Relaxed structures: BP

The crystal structure of BP was changed from P-6m2 to wurtzite or P63/mmc. The composition was held, and the atoms and the lattice relaxed within each structure's symmetry.

BP (P63mc), relaxed in rev-vdW-DF2 (Quantum ESPRESSO):
{"group": "P6_3mc", "cell": {"a": 3.195, "c": 5.303}, "sites": [["B", "2b", "1/3", "2/3", 0.4995], ["P", "2b", "1/3", "2/3", 0.1255]]}

BP (P63mc), relaxed in LDA (SIESTA):
{"group": "P6_3mc", "cell": {"a": 3.182, "c": 5.274}, "sites": [["B", "2b", "1/3", "2/3", 0.4996], ["P", "2b", "1/3", "2/3", 0.1254]]}

BP (P63/mmc), relaxed in rev-vdW-DF2 (Quantum ESPRESSO):
{"group": "P6_3/mmc", "cell": {"a": 3.213, "c": 7.092}, "sites": [["B", "2b", 0, 0, 0.25], ["P", "2d", "1/3", "2/3", 0.75]]}

BP (P63/mmc), relaxed in LDA (GPAW):
{"group": "P6_3/mmc", "cell": {"a": 3.181, "c": 7.027}, "sites": [["B", "2b", 0, 0, 0.25], ["P", "2d", "1/3", "2/3", 0.75]]}
